Relaxed structures: Ta2NbN3

In Ta2NbN3, one Ta atom in 16 was replaced by Ti, Sb or Pb. All runs used one cell of 48 atoms, in which the atoms and the lattice relaxed.

Ta2NbN3 (P63/mmc), relaxed in r2SCAN:
{"group": "P6_3/mmc", "cell": {"a": 2.911, "c": 17.624}, "sites": [["N", "2d", "1/3", "2/3", 0.75], ["N", "4f", "1/3", "2/3", 0.0852], ["Nb", "2a", 0, 0, 0], ["Ta", "4e", 0, 0, 0.1665]]}

Ta2NbN3 (P63/mmc), relaxed in r2SCAN+SOC:
{"group": "P6_3/mmc", "cell": {"a": 2.912, "c": 17.612}, "sites": [["N", "2c", "1/3", "2/3", 0.25], ["N", "4f", "1/3", "2/3", 0.5852], ["Nb", "2a", 0, 0, 0], ["Ta", "4e", 0, 0, 0.1665]]}

Ta2NbN3 (P63/mmc), relaxed in HSE06:
{"group": "P6_3/mmc", "cell": {"a": 2.9, "c": 17.538}, "sites": [["N", "2d", "1/3", "2/3", 0.75], ["N", "4f", "1/3", "2/3", 0.0847], ["Nb", "2a", 0, 0, 0], ["Ta", "4e", 0, 0, 0.1664]]}

Ti substituting for Ta in Ta2NbN3 (P63/mmc), 1 in 16, relaxed in r2SCAN:
{"group": "P3m1", "cell": {"a": 5.824, "c": 17.553}, "sites": [["N", "1b", "1/3", "2/3", 0.25], ["N", "1b", "1/3", "2/3", 0.585], ["N", "1b", "1/3", "2/3", 0.9153], ["N", "1c", "2/3", "1/3", 0.0856], ["N", "1c", "2/3", "1/3", 0.4148], ["N", "1c", "2/3", "1/3", 0.7503], ["N", "3d", 0.1661, 0.3321, 0.0869], ["N", "3d", 0.1666, 0.3332, 0.4138], ["N", "3d", 0.1667, 0.3333, 0.7503], ["N", "3d", 0.3325, 0.1662, 0.2483], ["N", "3d", 0.3332, 0.1666, 0.9157], ["N", "3d", 0.3333, 0.1667, 0.5848], ["Nb", "1a", 0, 0, 0.0024], ["Nb", "1a", 0, 0, 0.4991], ["Nb", "3d", 0.0004, 0.5002, 0.001], ["Nb", "3d", 0.0008, 0.5004, 0.4994], ["Ta", "1a", 0, 0, 0.3311], ["Ta", "1a", 0, 0, 0.6664], ["Ta", "1a", 0, 0, 0.8344], ["Ta", "3d", 0.0007, 0.5003, 0.1665], ["Ta", "3d", 0.5001, 0.0002, 0.6665], ["Ta", "3d", 0.5001, 0.0003, 0.8341], ["Ta", "3d", 0.5009, 0.0018, 0.3326], ["Ti", "1a", 0, 0, 0.1663]]}

Ti substituting for Ta in Ta2NbN3 (P63/mmc), 1 in 16, relaxed in PBEsol:
{"group": "P3m1", "cell": {"a": 5.794, "c": 17.454}, "sites": [["N", "1b", "1/3", "2/3", 0.2497], ["N", "1b", "1/3", "2/3", 0.5844], ["N", "1b", "1/3", "2/3", 0.9158], ["N", "1c", "2/3", "1/3", 0.0849], ["N", "1c", "2/3", "1/3", 0.415], ["N", "1c", "2/3", "1/3", 0.7502], ["N", "3d", 0.166, 0.3321, 0.0861], ["N", "3d", 0.1666, 0.3331, 0.4145], ["N", "3d", 0.1667, 0.3333, 0.7503], ["N", "3d", 0.3324, 0.1662, 0.2486], ["N", "3d", 0.3332, 0.1666, 0.9161], ["N", "3d", 0.3333, 0.1667, 0.5843], ["Nb", "1a", 0, 0, 0.0024], ["Nb", "1a", 0, 0, 0.4992], ["Nb", "3d", 0.0001, 0.5001, 0.4995], ["Nb", "3d", 0.0005, 0.5002, 0.001], ["Ta", "1a", 0, 0, 0.3313], ["Ta", "1a", 0, 0, 0.6664], ["Ta", "1a", 0, 0, 0.8344], ["Ta", "3d", 0.0001, 0.5, 0.6664], ["Ta", "3d", 0.0001, 0.5001, 0.1664], ["Ta", "3d", 0.5001, 0.0002, 0.8341], ["Ta", "3d", 0.5003, 0.0007, 0.3326], ["Ti", "1a", 0, 0, 0.1663]]}

Ti substituting for Ta in Ta2NbN3 (P63/mmc), 1 in 16, relaxed in HSE06:
{"group": "P3m1", "cell": {"a": 5.8, "c": 17.469}, "sites": [["N", "1b", "1/3", "2/3", 0.2499], ["N", "1b", "1/3", "2/3", 0.5845], ["N", "1b", "1/3", "2/3", 0.9159], ["N", "1c", "2/3", "1/3", 0.085], ["N", "1c", "2/3", "1/3", 0.415], ["N", "1c", "2/3", "1/3", 0.7503], ["N", "3d", 0.166, 0.332, 0.0862], ["N", "3d", 0.1666, 0.3331, 0.4144], ["N", "3d", 0.1666, 0.3333, 0.7503], ["N", "3d", 0.3323, 0.1662, 0.2484], ["N", "3d", 0.3332, 0.1666, 0.916], ["N", "3d", 0.3333, 0.1666, 0.5844], ["Nb", "1a", 0, 0, 0.0024], ["Nb", "1a", 0, 0, 0.4991], ["Nb", "3d", 0.0003, 0.5001, 0.4994], ["Nb", "3d", 0.5002, 0.0003, 0.001], ["Ta", "1a", 0, 0, 0.3312], ["Ta", "1a", 0, 0, 0.6663], ["Ta", "1a", 0, 0, 0.8345], ["Ta", "3d", 0.0001, 0.5001, 0.8342], ["Ta", "3d", 0.0008, 0.5004, 0.1664], ["Ta", "3d", 0.5001, 0.0001, 0.6664], ["Ta", "3d", 0.5006, 0.0012, 0.3327], ["Ti", "1a", 0, 0, 0.1662]]}

Sb substituting for Ta in Ta2NbN3 (P63/mmc), 1 in 16, relaxed in r2SCAN:
{"group": "P3m1", "cell": {"a": 5.85, "c": 17.723}, "sites": [["N", "1b", "1/3", "2/3", 0.2497], ["N", "1b", "1/3", "2/3", 0.5857], ["N", "1b", "1/3", "2/3", 0.9151], ["N", "1c", "2/3", "1/3", 0.0845], ["N", "1c", "2/3", "1/3", 0.4142], ["N", "1c", "2/3", "1/3", 0.7505], ["N", "3d", 0.1655, 0.331, 0.4182], ["N", "3d", 0.1666, 0.3332, 0.7492], ["N", "3d", 0.1768, 0.3536, 0.0742], ["N", "3d", 0.3317, 0.1658, 0.9115], ["N", "3d", 0.3332, 0.1666, 0.5859], ["N", "3d", 0.3523, 0.1762, 0.262], ["Nb", "1a", 0, 0, 0.5014], ["Nb", "1a", 0, 0, 0.9963], ["Nb", "3d", 0.5018, 0.0037, 0.501], ["Nb", "3d", 0.5051, 0.0101, 0.9983], ["Sb", "1a", 0, 0, 0.1621], ["Ta", "1a", 0, 0, 0.3363], ["Ta", "1a", 0, 0, 0.6663], ["Ta", "1a", 0, 0, 0.8317], ["Ta", "3d", 0.005, 0.5025, 0.8324], ["Ta", "3d", 0.0107, 0.5053, 0.3358], ["Ta", "3d", 0.5003, 0.0006, 0.6664], ["Ta", "3d", 0.502, 0.004, 0.1672]]}

Sb substituting for Ta in Ta2NbN3 (P63/mmc), 1 in 16, relaxed in PBEsol:
{"group": "P3m1", "cell": {"a": 5.816, "c": 17.626}, "sites": [["N", "1b", "1/3", "2/3", 0.2505], ["N", "1b", "1/3", "2/3", 0.5851], ["N", "1b", "1/3", "2/3", 0.9146], ["N", "1c", "2/3", "1/3", 0.084], ["N", "1c", "2/3", "1/3", 0.4159], ["N", "1c", "2/3", "1/3", 0.75], ["N", "3d", 0.1658, 0.3316, 0.4182], ["N", "3d", 0.1667, 0.3334, 0.7494], ["N", "3d", 0.1771, 0.3541, 0.0751], ["N", "3d", 0.3318, 0.1659, 0.9126], ["N", "3d", 0.3334, 0.1667, 0.5851], ["N", "3d", 0.3525, 0.1763, 0.26], ["Nb", "1a", 0, 0, 0.5013], ["Nb", "1a", 0, 0, 0.9969], ["Nb", "3d", 0.5007, 0.0015, 0.5011], ["Nb", "3d", 0.5033, 0.0067, 0.9984], ["Sb", "1a", 0, 0, 0.1636], ["Ta", "1a", 0, 0, 0.3361], ["Ta", "1a", 0, 0, 0.6663], ["Ta", "1a", 0, 0, 0.8321], ["Ta", "3d", 0.0022, 0.5011, 0.8325], ["Ta", "3d", 0.0065, 0.5032, 0.3357], ["Ta", "3d", 0.5002, 0.0004, 0.6663], ["Ta", "3d", 0.5008, 0.0015, 0.1669]]}

Sb substituting for Ta in Ta2NbN3 (P63/mmc), 1 in 16, relaxed in HSE06:
{"group": "P3m1", "cell": {"a": 5.823, "c": 17.638}, "sites": [["N", "1b", "1/3", "2/3", 0.2501], ["N", "1b", "1/3", "2/3", 0.5853], ["N", "1b", "1/3", "2/3", 0.9151], ["N", "1c", "2/3", "1/3", 0.0839], ["N", "1c", "2/3", "1/3", 0.4152], ["N", "1c", "2/3", "1/3", 0.7502], ["N", "3d", 0.1657, 0.3313, 0.4185], ["N", "3d", 0.1667, 0.3333, 0.7493], ["N", "3d", 0.1766, 0.3533, 0.0744], ["N", "3d", 0.3316, 0.1658, 0.9122], ["N", "3d", 0.3333, 0.1667, 0.5853], ["N", "3d", 0.3523, 0.1761, 0.2612], ["Nb", "1a", 0, 0, 0.5013], ["Nb", "1a", 0, 0, 0.9964], ["Nb", "3d", 0.5015, 0.003, 0.5011], ["Nb", "3d", 0.5045, 0.0091, 0.9984], ["Sb", "1a", 0, 0, 0.1616], ["Ta", "1a", 0, 0, 0.3361], ["Ta", "1a", 0, 0, 0.6662], ["Ta", "1a", 0, 0, 0.8319], ["Ta", "3d", 0.0039, 0.502, 0.8325], ["Ta", "3d", 0.0092, 0.5046, 0.3358], ["Ta", "3d", 0.5003, 0.0005, 0.6663], ["Ta", "3d", 0.5022, 0.0045, 0.1672]]}

Pb substituting for Ta in Ta2NbN3 (P63/mmc), 1 in 16, relaxed in r2SCAN:
{"group": "P3m1", "cell": {"a": 5.863, "c": 17.73}, "sites": [["N", "1b", "1/3", "2/3", 0.2501], ["N", "1b", "1/3", "2/3", 0.5859], ["N", "1b", "1/3", "2/3", 0.9151], ["N", "1c", "2/3", "1/3", 0.0853], ["N", "1c", "2/3", "1/3", 0.4144], ["N", "1c", "2/3", "1/3", 0.7505], ["N", "3d", 0.1656, 0.3313, 0.4186], ["N", "3d", 0.1665, 0.333, 0.749], ["N", "3d", 0.1786, 0.3573, 0.0719], ["N", "3d", 0.3316, 0.1658, 0.9108], ["N", "3d", 0.3332, 0.1666, 0.5861], ["N", "3d", 0.3546, 0.1773, 0.2631], ["Nb", "1a", 0, 0, 0.5018], ["Nb", "1a", 0, 0, 0.9958], ["Nb", "3d", 0.5018, 0.0035, 0.5012], ["Nb", "3d", 0.5059, 0.0118, 0.9979], ["Pb", "1a", 0, 0, 0.166], ["Ta", "1a", 0, 0, 0.3379], ["Ta", "1a", 0, 0, 0.6664], ["Ta", "1a", 0, 0, 0.8316], ["Ta", "3d", 0.0022, 0.5011, 0.1663], ["Ta", "3d", 0.0058, 0.5029, 0.8322], ["Ta", "3d", 0.01, 0.505, 0.3361], ["Ta", "3d", 0.5004, 0.0008, 0.6665]]}

Pb substituting for Ta in Ta2NbN3 (P63/mmc), 1 in 16, relaxed in PBEsol:
{"group": "P3m1", "cell": {"a": 5.826, "c": 17.646}, "sites": [["N", "1b", "1/3", "2/3", 0.2506], ["N", "1b", "1/3", "2/3", 0.5852], ["N", "1b", "1/3", "2/3", 0.9141], ["N", "1c", "2/3", "1/3", 0.0841], ["N", "1c", "2/3", "1/3", 0.4162], ["N", "1c", "2/3", "1/3", 0.7497], ["N", "3d", 0.1658, 0.3317, 0.4188], ["N", "3d", 0.1667, 0.3335, 0.7492], ["N", "3d", 0.1791, 0.3582, 0.0731], ["N", "3d", 0.3317, 0.1658, 0.912], ["N", "3d", 0.3334, 0.1667, 0.5854], ["N", "3d", 0.3553, 0.1776, 0.2615], ["Nb", "1a", 0, 0, 0.5017], ["Nb", "1a", 0, 0, 0.9961], ["Nb", "3d", 0.5006, 0.0012, 0.5013], ["Nb", "3d", 0.5038, 0.0076, 0.9979], ["Pb", "1a", 0, 0, 0.1658], ["Ta", "1a", 0, 0, 0.3376], ["Ta", "1a", 0, 0, 0.6663], ["Ta", "1a", 0, 0, 0.8318], ["Ta", "3d", 0.0014, 0.5007, 0.1663], ["Ta", "3d", 0.002, 0.501, 0.8323], ["Ta", "3d", 0.0065, 0.5032, 0.3361], ["Ta", "3d", 0.5001, 0.0002, 0.6663]]}

Pb substituting for Ta in Ta2NbN3 (P63/mmc), 1 in 16, relaxed in r2SCAN+SOC:
{"group": "P3m1", "cell": {"a": 5.862, "c": 17.724}, "sites": [["N", "1b", "1/3", "2/3", 0.25], ["N", "1b", "1/3", "2/3", 0.586], ["N", "1b", "1/3", "2/3", 0.9151], ["N", "1c", "2/3", "1/3", 0.0853], ["N", "1c", "2/3", "1/3", 0.4145], ["N", "1c", "2/3", "1/3", 0.7505], ["N", "3d", 0.1656, 0.3312, 0.4186], ["N", "3d", 0.1665, 0.333, 0.749], ["N", "3d", 0.1789, 0.3578, 0.0717], ["N", "3d", 0.3315, 0.1658, 0.9108], ["N", "3d", 0.3332, 0.1666, 0.5861], ["N", "3d", 0.3547, 0.1774, 0.2634], ["Nb", "1a", 0, 0, 0.5018], ["Nb", "1a", 0, 0, 0.9957], ["Nb", "3d", 0.5017, 0.0034, 0.5013], ["Nb", "3d", 0.5059, 0.0119, 0.9978], ["Pb", "1a", 0, 0, 0.166], ["Ta", "1a", 0, 0, 0.3379], ["Ta", "1a", 0, 0, 0.6664], ["Ta", "1a", 0, 0, 0.8315], ["Ta", "3d", 0.0023, 0.5011, 0.1662], ["Ta", "3d", 0.0059, 0.5029, 0.8322], ["Ta", "3d", 0.01, 0.505, 0.3362], ["Ta", "3d", 0.5005, 0.001, 0.6665]]}

Pb substituting for Ta in Ta2NbN3 (P63/mmc), 1 in 16, relaxed in HSE06:
{"group": "P3m1", "cell": {"a": 5.835, "c": 17.645}, "sites": [["N", "1b", "1/3", "2/3", 0.2504], ["N", "1b", "1/3", "2/3", 0.5855], ["N", "1b", "1/3", "2/3", 0.915], ["N", "1c", "2/3", "1/3", 0.0847], ["N", "1c", "2/3", "1/3", 0.4154], ["N", "1c", "2/3", "1/3", 0.7502], ["N", "3d", 0.1658, 0.3316, 0.4188], ["N", "3d", 0.1666, 0.3332, 0.7491], ["N", "3d", 0.1785, 0.3569, 0.0723], ["N", "3d", 0.3315, 0.1658, 0.9116], ["N", "3d", 0.3333, 0.1666, 0.5855], ["N", "3d", 0.3544, 0.1772, 0.2621], ["Nb", "1a", 0, 0, 0.5017], ["Nb", "1a", 0, 0, 0.9959], ["Nb", "3d", 0.5014, 0.0027, 0.5012], ["Nb", "3d", 0.5053, 0.0106, 0.998], ["Pb", "1a", 0, 0, 0.1657], ["Ta", "1a", 0, 0, 0.3377], ["Ta", "1a", 0, 0, 0.6663], ["Ta", "1a", 0, 0, 0.8318], ["Ta", "3d", 0.0017, 0.5008, 0.1663], ["Ta", "3d", 0.0046, 0.5023, 0.8324], ["Ta", "3d", 0.0085, 0.5043, 0.3361], ["Ta", "3d", 0.5003, 0.0006, 0.6664]]}
